Crystal record: Sn2GeZnO4 (Pm)

Sn2GeZnO4 was modelled from Sn3ZnO4 (Pmm2; itself made from SnO by substitution) by replacing 33.3% of the Sn by Ge in an ordered pattern.

Method
The geometry is from rVV10 (our DFT code, 420 eV cutoff) under symmetry constraints. Single-point runs followed with the hybrid HSE06@PBE (GPAW) and mBJ (VASP).

Computing times, on virtual CPUs of a shared Intel Xeon (Granite Rapids) server
Method | k-points | One run
rVV10 (our DFT code) | 7×4×6 | 2.9 min on 1 CPU
mBJ (VASP) | 7×4×6 | not given
HSE06@PBE (GPAW) | 4×2×3 | not given
One run is the wall time to compute the 8-atom cell from scratch, at fixed geometry with those k-points, plus any analysis of its bands, orbitals and charges, which differs between methods.

The geometry comes from the rVV10 functional, which tends to make lattice constants too large, by up to about 3%.

Structure
The crystal is monoclinic, Pm (No. 6), with a = 4.769 Å, b = 4.035 Å, c = 7.283 Å, β = 91.0°. Its sites are O 1b (0.959, 1/2, 0.014), 1a (0.026, 0, 0.257), 1b (0.972, 1/2, 0.488), 1a (0.006, 0, 0.745); Zn 1a (0.873, 0, 0.003); Ge 1b (0.197, 1/2, 0.255); Sn 1b (0.228, 1/2, 0.749), 1a (0.739, 0, 0.489). Zn has 4 O at 1.98 to 2.06 Å; Sn has 4 O at 2.19 to 2.34 Å; Ge has 4 O at 2.03 to 2.18 Å.

Properties
Property | rVV10 | HSE06@PBE | mBJ
Band gap (eV) | 0.70 | 1.27 | 1.40
Formation energy (eV/atom) | −1.294 | n/a | n/a
Volume per atom (Å³) | 17.52 | n/a | n/a
Harmonic-mean electron mass (m_e) | 0.681 | n/a | 0.632
Harmonic-mean hole mass (m_e) | 0.70 | n/a | 0.71

In rVV10 the gap is indirect; the valence edge is mainly O p and Sn s; the conduction edge is mainly Sn p and O p.